Crystal record: BeCdPb2As4 (I-42m)

This crystal was modelled from BeCdSn2As4 (I-42m) by replacing Sn by Pb.

Method
Structure relaxed by r2SCAN in the program VASP. Also run on that structure: the hybrid HSE06 (VASP). Relaxed separately: PBEsol (Quantum ESPRESSO) and the machine-learned potential MACE-MPA-0.

Computing times, on virtual CPUs of a shared Intel Xeon server
Method | k-points | One run
r2SCAN (VASP) | 8×8×8 | not given
r2SCAN (GPAW) | 8×8×8 | 4.4 min on 8 CPUs
PBEsol (Quantum ESPRESSO) | 8×8×8 | not given
TPSS (VASP) | 8×8×8 | not given
HSE06 (VASP) | 8×8×8 | not given
MACE-MPA-0 | n/a | under 1 s on 1 CPU
One run is the wall time to compute the 8-atom cell from scratch, at fixed geometry with those k-points, plus any analysis of its bands, orbitals and charges, which differs between methods. HSE06 (VASP) takes its exact exchange from every second k-point along each axis.

HSE06 tends to make a metal's bands too wide and its moments too large, so a GGA is often nearer to measurement. The density of states is a broadened average over interpolated bands, and can be 20% or more from the value at the Fermi level itself.

Properties
Property | r2SCAN | HSE06 | PBEsol | MACE-MPA-0
Formation energy (eV/atom) | −0.087 | n/a | 0.042 | 0.024
Volume per atom (Å³) | 26.47 | n/a | 25.96 | 26.83
Bulk modulus (GPa) | n/a | n/a | n/a | 54
Density of states within 0.4 eV of E_F (states/eV per atom) | 0.14 | 0.10 | 0.18 | n/a

It has no band gap in r2SCAN, and the states at the Fermi level are mainly As p. It has none in HSE06 either.

Stability
At 0 K, MACE-MPA-0 finds no imaginary vibration in a supercell of 64 atoms.

Structure
The crystal is tetragonal (I-42m). Its primitive cell in POSCAR format:
BeCdPb2As4
1.0
-3.0219 3.0219 5.7971
3.0219 -3.0219 5.7971
3.0219 3.0219 -5.7971
Be As Cd Pb
1 4 1 2
Direct
0 0 0
0.8813 0.3295 0
0.6705 0.6705 0.5518
0.3295 0.8813 0
0.1187 0.1187 0.4482
0.5 0.5 0
0.25 0.75 0.5
0.75 0.25 0.5